Computed properties of CoRh (P4/nmm)

This crystal was derived from Co (Fm-3m) by making a 2 + 2 superlattice of Co and Rh (001) planes.

How was it computed?
We optimised the atoms and lattice with plane-wave PBE in VASP, keeping the symmetry. For comparison we relaxed it with the machine-learned potential PET-OMat-S.

Computing times, on virtual CPUs of a shared server
Method | k-points | One run
PBE (VASP) | 14×14×5 | 2.3 min on 1 CPU
PET-OMat-S | n/a | under 1 s on 1 CPU
One run is the wall time to compute the 4-atom cell from scratch, at fixed geometry with those k-points, plus any analysis of its bands, orbitals and charges, which differs between methods.

The density of states is a broadened average over interpolated bands, and can be 20% or more from the value at the Fermi level itself. Bulk CoRh (2 + 2 superlattice) was computed with parallel spins. At its relaxed geometry under PBE, one antiparallel start ends about 180 meV per magnetic atom higher, and no other order was tried.

What does the calculation predict?
Property | PBE | PET-OMat-S
Formation energy (eV/atom) | 0.058 | 0.052
Spin moment per atom (μB) | 0.93 | n/a
Volume per atom (Å³) | 12.59 | 12.59
Bulk modulus (GPa) | n/a | 174
Density of states within 0.4 eV of E_F (states/eV per atom) | 1.47 | n/a

It has no band gap in PBE, and the states at the Fermi level are mainly Rh d and Co d.

What has been measured?
A sample of this composition has been made, with a cell that fits Fm-3m (Koester and Horn, 1952).

What is known of its stability?
At 0 K, PET-OMat-S finds no imaginary vibration in a supercell of 64 atoms. In PBE it is unstable against its elements.

Where are the atoms?
Tetragonal, P4/nmm (No. 129, origin choice 1), with a = 2.653 Å, c = 7.157 Å
Rh 2c (0, 1/2, 0.136)
Co 2c (1/2, 0, 0.389)